BiAlPAs (P3m1)

BiAlPAs was built from InAlPAs (P3m1; itself made from InP by substitution) by replacing In by Bi.

Structure relaxed by PBEsol in the program GPAW. Relaxed separately: the machine-learned potential PET-OMAD-S and PBE (VASP).

Computing times, on virtual CPUs of a shared server
Method | k-points | One run
PBEsol (GPAW) | 11×11×6 | 66 s on 2 CPUs
PBE (VASP) | 11×11×6 | not given
r2SCAN+D3(BJ) (VASP) | 11×11×6 | not given
PET-OMAD-S | n/a | under 1 s on 1 CPU
One run is the wall time to compute the 4-atom cell from scratch, at fixed geometry with those k-points, plus any analysis of its bands, orbitals and charges, which differs between methods.

A machine-learned potential finds that this structure, once disturbed, distorts and gains at least 80 meV per atom. The density of states is a broadened average over interpolated bands, and can be 20% or more from the value at the Fermi level itself. The formation energy's elemental references include orthorhombic P. The Fermi velocity is from interpolated bands, which at times puts it 10 to 20% too low.

The crystal is trigonal, P3m1 (No. 156), with a = 4.020 Å, c = 7.814 Å. Its sites are Al 1b (1/3, 2/3, 0.511); P 1b (1/3, 2/3, 0.823); As 1a (0, 0, 0.415); Bi 1a (0, 0, 0.000).

At 0 K, PET-OMAD-S finds it unstable against strain.

Property | PBEsol | PET-OMAD-S | PBE
Formation energy (eV/atom) | −0.017 | −0.009 | −0.072
Volume per atom (Å³) | 27.34 | 27.39 | 28.40
Density of states at E_F (states/eV per atom) | 0.15 | n/a | 0.13
Mean Fermi velocity (10⁵ m/s) | 4.6 | n/a | n/a

It has no band gap in PBEsol.